Relaxed structures: AgCu2Al4

In AgCu2Al4, a fraction x of the Al atoms was replaced by In. Every composition used one cell of 14 atoms with 8 of these sites, and the atoms and the lattice relaxed.

AgCu2Al4 (Fmm2), relaxed in r2SCAN:
{"group": "Fmm2", "cell": {"a": 3.932, "b": 3.933, "c": 26.507}, "sites": [["Ag", "4a", 0, 0, 0.8538], ["Al", "4a", 0, 0, 0.0083], ["Al", "4a", 0, 0, 0.1375], ["Al", "4a", 0, 0, 0.4311], ["Al", "4a", 0, 0, 0.7173], ["Cu", "4a", 0, 0, 0.2793], ["Cu", "4a", 0, 0, 0.5727]]}

AgCu2Al4 (Fmm2), relaxed in PBEsol:
{"group": "Fmm2", "cell": {"a": 3.933, "b": 3.935, "c": 26.396}, "sites": [["Ag", "4a", 0, 0, 0.8535], ["Al", "4a", 0, 0, 0.0081], ["Al", "4a", 0, 0, 0.1374], ["Al", "4a", 0, 0, 0.4296], ["Al", "4a", 0, 0, 0.7185], ["Cu", "4a", 0, 0, 0.2804], ["Cu", "4a", 0, 0, 0.5725]]}

AgCu2Al4 (started in Fmm2), relaxed in r2SCAN+D4:
{"group": "I4mm", "cell": {"a": 2.77, "c": 26.371}, "sites": [["Ag", "2a", 0, 0, 0.1462], ["Al", "2a", 0, 0, 0.2828], ["Al", "2a", 0, 0, 0.569], ["Al", "2a", 0, 0, 0.8624], ["Al", "2a", 0, 0, 0.9917], ["Cu", "2a", 0, 0, 0.4273], ["Cu", "2a", 0, 0, 0.7206]]}

AgCu2Al4 (Fmm2), relaxed in HSE12s:
{"group": "Fmm2", "cell": {"a": 3.957, "b": 3.958, "c": 27.029}, "sites": [["Ag", "4a", 0, 0, 0.8543], ["Al", "4a", 0, 0, 0.0076], ["Al", "4a", 0, 0, 0.1379], ["Al", "4a", 0, 0, 0.4314], ["Al", "4a", 0, 0, 0.7167], ["Cu", "4a", 0, 0, 0.2797], ["Cu", "4a", 0, 0, 0.5724]]}

AgCu2Al4 (started in Fmm2), relaxed in HSE06:
{"group": "I4mm", "cell": {"a": 2.798, "c": 26.903}, "sites": [["Ag", "2a", 0, 0, 0.8542], ["Al", "2a", 0, 0, 0.0079], ["Al", "2a", 0, 0, 0.1377], ["Al", "2a", 0, 0, 0.4311], ["Al", "2a", 0, 0, 0.7171], ["Cu", "2a", 0, 0, 0.2796], ["Cu", "2a", 0, 0, 0.5725]]}

AgCu2Al3In (Amm2), unstable to distortion according to a learned potential, relaxed in PBEsol:
{"group": "Amm2", "cell": {"a": 4.022, "b": 4.018, "c": 27.293}, "sites": [["Ag", "2a", 0, 0, 0.8512], ["Ag", "2b", 0.5, 0, 0.3503], ["Al", "2a", 0, 0, 0.0126], ["Al", "2a", 0, 0, 0.1325], ["Al", "2a", 0, 0, 0.4295], ["Al", "2b", 0.5, 0, 0.2228], ["Al", "2b", 0.5, 0, 0.5126], ["Al", "2b", 0.5, 0, 0.6326], ["Cu", "2a", 0, 0, 0.2832], ["Cu", "2a", 0, 0, 0.5717], ["Cu", "2b", 0.5, 0, 0.073], ["Cu", "2b", 0.5, 0, 0.7831], ["In", "2a", 0, 0, 0.7154], ["In", "2b", 0.5, 0, 0.9296]]}

AgCu2Al2In2 (Amm2), unstable to distortion according to a learned potential, relaxed in PBEsol:
{"group": "Amm2", "cell": {"a": 4.102, "b": 4.135, "c": 28.132}, "sites": [["Ag", "2a", 0, 0, 0.1522], ["Ag", "2b", 0.5, 0, 0.6508], ["Al", "2a", 0, 0, 0.2672], ["Al", "2a", 0, 0, 0.8696], ["Al", "2b", 0.5, 0, 0.0827], ["Al", "2b", 0.5, 0, 0.4852], ["Cu", "2a", 0, 0, 0.4264], ["Cu", "2a", 0, 0, 0.7149], ["Cu", "2b", 0.5, 0, 0.2141], ["Cu", "2b", 0.5, 0, 0.9284], ["In", "2a", 0, 0, 0.5752], ["In", "2a", 0, 0, 0.9933], ["In", "2b", 0.5, 0, 0.361], ["In", "2b", 0.5, 0, 0.779]]}

AgCu2Al2In2 (Amm2), unstable to distortion according to a learned potential, relaxed in r2SCAN+D4:
{"group": "Amm2", "cell": {"a": 4.096, "b": 4.123, "c": 28.198}, "sites": [["Ag", "2a", 0, 0, 0.1519], ["Ag", "2b", 0.5, 0, 0.6505], ["Al", "2a", 0, 0, 0.2685], ["Al", "2a", 0, 0, 0.8688], ["Al", "2b", 0.5, 0, 0.0794], ["Al", "2b", 0.5, 0, 0.4865], ["Cu", "2a", 0, 0, 0.4267], ["Cu", "2a", 0, 0, 0.7157], ["Cu", "2b", 0.5, 0, 0.2149], ["Cu", "2b", 0.5, 0, 0.9283], ["In", "2a", 0, 0, 0.5751], ["In", "2a", 0, 0, 0.9927], ["In", "2b", 0.5, 0, 0.3615], ["In", "2b", 0.5, 0, 0.7796]]}

AgCu2Al2In2 (Amm2), unstable to distortion according to a learned potential, relaxed in HSE12s:
{"group": "Amm2", "cell": {"a": 4.144, "b": 4.158, "c": 28.799}, "sites": [["Ag", "2a", 0, 0, 0.1516], ["Ag", "2b", 0.5, 0, 0.6501], ["Al", "2a", 0, 0, 0.2707], ["Al", "2a", 0, 0, 0.8665], ["Al", "2b", 0.5, 0, 0.0774], ["Al", "2b", 0.5, 0, 0.4888], ["Cu", "2a", 0, 0, 0.4267], ["Cu", "2a", 0, 0, 0.7157], ["Cu", "2b", 0.5, 0, 0.2151], ["Cu", "2b", 0.5, 0, 0.9283], ["In", "2a", 0, 0, 0.5751], ["In", "2a", 0, 0, 0.9923], ["In", "2b", 0.5, 0, 0.3618], ["In", "2b", 0.5, 0, 0.78]]}

AgCu2Al2In2 (Amm2), unstable to distortion according to a learned potential, relaxed in HSE06:
{"group": "Amm2", "cell": {"a": 4.143, "b": 4.162, "c": 28.669}, "sites": [["Ag", "2a", 0, 0, 0.1517], ["Ag", "2b", 0.5, 0, 0.6501], ["Al", "2a", 0, 0, 0.2692], ["Al", "2a", 0, 0, 0.8679], ["Al", "2b", 0.5, 0, 0.079], ["Al", "2b", 0.5, 0, 0.4873], ["Cu", "2a", 0, 0, 0.4265], ["Cu", "2a", 0, 0, 0.7157], ["Cu", "2b", 0.5, 0, 0.2149], ["Cu", "2b", 0.5, 0, 0.9286], ["In", "2a", 0, 0, 0.5749], ["In", "2a", 0, 0, 0.9927], ["In", "2b", 0.5, 0, 0.3615], ["In", "2b", 0.5, 0, 0.78]]}

AgCu2AlIn3 (Amm2), unstable to distortion according to a learned potential, relaxed in PBEsol:
{"group": "Amm2", "cell": {"a": 4.22, "b": 4.22, "c": 28.557}, "sites": [["Ag", "2a", 0, 0, 0.8458], ["Ag", "2b", 0.5, 0, 0.3462], ["Al", "2a", 0, 0, 0.127], ["Al", "2b", 0.5, 0, 0.5191], ["Cu", "2a", 0, 0, 0.2875], ["Cu", "2a", 0, 0, 0.5729], ["Cu", "2b", 0.5, 0, 0.0729], ["Cu", "2b", 0.5, 0, 0.7881], ["In", "2a", 0, 0, 0.0093], ["In", "2a", 0, 0, 0.4222], ["In", "2a", 0, 0, 0.725], ["In", "2b", 0.5, 0, 0.2248], ["In", "2b", 0.5, 0, 0.6371], ["In", "2b", 0.5, 0, 0.9221]]}

AgCu2In4 (Fmm2), relaxed in r2SCAN:
{"group": "Fmm2", "cell": {"a": 4.394, "b": 4.395, "c": 28.69}, "sites": [["Ag", "4a", 0, 0, 0.844], ["Cu", "4a", 0, 0, 0.2893], ["Cu", "4a", 0, 0, 0.5729], ["In", "4a", 0, 0, 0.0112], ["In", "4a", 0, 0, 0.1351], ["In", "4a", 0, 0, 0.4171], ["In", "4a", 0, 0, 0.7304]]}

AgCu2In4 (started in Fmm2), relaxed in PBEsol:
{"group": "I4mm", "cell": {"a": 3.155, "c": 27.182}, "sites": [["Ag", "2a", 0, 0, 0.156], ["Cu", "2a", 0, 0, 0.4268], ["Cu", "2a", 0, 0, 0.7099], ["In", "2a", 0, 0, 0.2698], ["In", "2a", 0, 0, 0.584], ["In", "2a", 0, 0, 0.8635], ["In", "2a", 0, 0, 0.9899]]}

AgCu2In4 (Fmm2), relaxed in r2SCAN+D4:
{"group": "Fmm2", "cell": {"a": 4.37, "b": 4.371, "c": 28.504}, "sites": [["Ag", "4a", 0, 0, 0.1557], ["Cu", "4a", 0, 0, 0.4271], ["Cu", "4a", 0, 0, 0.7109], ["In", "4a", 0, 0, 0.2702], ["In", "4a", 0, 0, 0.5825], ["In", "4a", 0, 0, 0.8646], ["In", "4a", 0, 0, 0.9891]]}
